Relaxed structures: In5P4Sb

In In5P4Sb, every In atom was replaced by Al or Ga. Each began in the structure of In5P4Sb, and the atoms and the lattice relaxed within its symmetry.

Ga5P4Sb (I-4), held on the lattice of In5P4Sb, relaxed in PBEsol (VASP):
{"group": "I-4", "cell": {"a": 9.481, "c": 6.006}, "sites": [["Ga", "2d", 0, 0.5, 0.75], ["Ga", "8g", 0.1056, 0.2129, 0.23], ["P", "8g", 0.0995, 0.6959, 0.0023], ["Sb", "2b", 0, 0, 0.5]]}
